Computed properties of FeAuGa2 (P4/mmm)

FeAuGa2 was derived from FePtGa2 (P4/mmm; itself made from CoGa by substitution) by replacing Pt by Au.

PBEsol: plane-wave DFT (VASP), gave the structure
SevenNet-l3i5: machine-learned potential, relaxed for itself
SCAN: meta-GGA DFT (GPAW), at the PBEsol geometry

Computing times, on virtual CPUs of a shared server
Method | k-points | One run
PBEsol (VASP) | 13×13×7 | not given
SCAN (GPAW) | 13×13×7 | 1.9 min on 4 CPUs
SevenNet-l3i5 | n/a | under 1 s on 1 CPU
One run is the wall time to compute the 4-atom cell from scratch, at fixed geometry with those k-points, plus any analysis of its bands, orbitals and charges, which differs between methods.

The cell's proportions changed by 25% as it relaxed. A machine-learned potential finds that this structure, once disturbed, distorts and gains at least 12 meV per atom. The density of states is a broadened average over interpolated bands, and can be 20% or more from the value at the Fermi level itself. The properties listed below are for a state with no moment on Fe. The Fermi velocity is from interpolated bands, which at times puts it 10 to 20% too low.

Property | Method and value
Formation energy (eV/atom) | PBEsol gives −0.112, SevenNet-l3i5 gives −0.081
Volume per atom (Å³) | PBEsol gives 13.98, SevenNet-l3i5 gives 14.38
Bulk modulus (GPa) | PBEsol gives 149
Density of states at E_F (states/eV per atom) | PBEsol gives 0.49, SCAN gives 0.37
Shear modulus (GPa) | PBEsol gives 17
Highest phonon at Γ (cm⁻¹) | PBEsol gives 238, SevenNet-l3i5 gives 240
Mean Fermi velocity (10⁵ m/s) | PBEsol gives 4.0, SCAN gives 4.8

It has no band gap in PBEsol, and the states at the Fermi level are mainly Fe d.

At 0 K, PBEsol finds a vibration that is very soft or unstable.

The crystal is tetragonal (P4/mmm). Its primitive cell in fractional coordinates:
a, b, c = 2.829, 2.829, 6.991 Å; α, β, γ = 90°, 90°, 90°
Fe 0 0 0
Ga 0.5 0.5 0.2033
Ga 0.5 0.5 0.7967
Au 0 0 0.5